Cubic BaSrDyTaO6 from first principles

BaSrDyTaO6 was modelled from BaSrDyNbO6 (F-43m) by replacing Nb by Ta.

Structure relaxed by PBE in the program VASP. Relaxed separately: the machine-learned potential SevenNet-0.

Computing times, on virtual CPUs of a shared server
Method | k-points | One run
PBE (VASP) | 6×6×6 | 3.8 min on 8 CPUs
SevenNet-0 | n/a | under 1 s on 1 CPU
One run is the wall time to compute the 10-atom cell from scratch, at fixed geometry with those k-points, plus any analysis of its bands, orbitals and charges, which differs between methods.

A machine-learned potential finds that this structure, once disturbed, distorts and gains at least 23 meV per atom. The density of states is a broadened average over interpolated bands, and can be 20% or more from the value at the Fermi level itself. PBE often misses the gap of magnetic compounds like this one. PBE: Without U the 4f levels lie too near the Fermi level. The spins were started parallel, and another order may lie lower. The k-mesh alone can make changes of about 3% in the density of states, so its trend here is hardly resolved.

data_BaSrDyTaO6
_symmetry_space_group_name_H-M 'F-43m'
_symmetry_Int_Tables_number 216
_cell_length_a 8.489
_cell_length_b 8.489
_cell_length_c 8.489
_cell_angle_alpha 90
_cell_angle_beta 90
_cell_angle_gamma 90
loop_
_atom_site_label
_atom_site_fract_x
_atom_site_fract_y
_atom_site_fract_z
O1 0 0 0.264
Sr1 0.25 0.25 0.75
Ta1 0 0 0.5
Ba1 0.25 0.25 0.25
Dy1 0 0 0

At 0 K, SevenNet-0 finds it unstable, with imaginary vibration at the zone centre (down to 142i cm⁻¹).

Property | PBE | SevenNet-0
Formation energy (eV/atom) | −3.088 | −3.190
Spin moment per atom (μB) | 0.50 | n/a
Volume per atom (Å³) | 15.29 | 15.25
Density of states at E_F (states/eV per atom) | 0.75 | n/a

It has no band gap in PBE, and the states at the Fermi level are mainly Dy f.